Computed properties of ZnAlCl4 (P-1)

ZnAlCl4 was modelled from CdAlCl4 (P-1) by replacing Cd by Zn.

Method
We optimised the atoms and lattice with plane-wave r2SCAN+D3(BJ) in our DFT code, keeping the symmetry. For comparison we relaxed it with the hybrid HSE06+D3(BJ) (our DFT code) and rVV10 (our DFT code).

Computing times, on virtual CPUs of a shared AMD EPYC server
Method | k-points | One run
r2SCAN+D3(BJ) (our DFT code) | 5×5×3 | 1.7 min on 1 CPU
rVV10 (our DFT code) | 5×5×3 | 62 s on 1 CPU
DSH+SOC (our DFT code) | 3×3×2 | 4.1 min on 4 CPUs
HSE06+D3(BJ) (our DFT code) | 3×3×2 | 66 s on 1 CPU
One run is the wall time to compute the 12-atom cell from scratch, at fixed geometry with those k-points, plus any analysis of its bands, orbitals and charges, which differs between methods. One run of DSH+SOC (our DFT code) leaves out the run for its permittivity. Semilocal runs correct the energies, forces and stresses of HSE06+D3(BJ) (our DFT code) for a coarse k-mesh, and a single run's time leaves them out.

HSE06+D3(BJ) (our DFT code): In tests on layered crystals, this functional made a layer's own lattice about 1% too small, and put the layers about 3% too close. The HSE06+D3(BJ) k-mesh is coarse, which can put its gap about 0.05 eV off.

Structure
{"space_group": "P-1 (No. 2)", "abc_angstrom": [6.503, 6.505, 8.797], "angles": [74.91, 83.25, 60.3], "sites": [["Al", "2i", 0.3294, 0.4102, 0.2818], ["Cl", "2i", 0.0607, 0.7815, 0.1868], ["Cl", "2i", 0.2563, 0.1824, 0.1808], ["Cl", "2i", 0.3348, 0.3185, 0.529], ["Cl", "2i", 0.6643, 0.3777, 0.187], ["Zn", "2i", 0.0006, 0.0465, 0.3632]]}

Properties
Property | Method and value
Band gap (eV) | r2SCAN+D3(BJ) gives 3.99, HSE06+D3(BJ) gives 4.48, rVV10 gives 3.24
Formation energy (eV/atom) | r2SCAN+D3(BJ) gives −1.536, HSE06+D3(BJ) gives −1.451, rVV10 gives −1.481
Volume per atom (Å³) | r2SCAN+D3(BJ) gives 26.01, HSE06+D3(BJ) gives 25.51, rVV10 gives 25.75
Bulk modulus (GPa) | HSE06+D3(BJ) gives 10, rVV10 gives 11

In r2SCAN+D3(BJ) the gap is indirect; the valence edge is mainly Zn s and Cl p. The hybrid DSH+SOC in our DFT code disagrees on the band gap, giving 6.05 eV. SCAN+rVV10 in the program VASP has no result, as its relaxation didn't settle in 14 steps.

Stability
At 0 K, r2SCAN+D3(BJ) finds no imaginary vibration at the zone centre.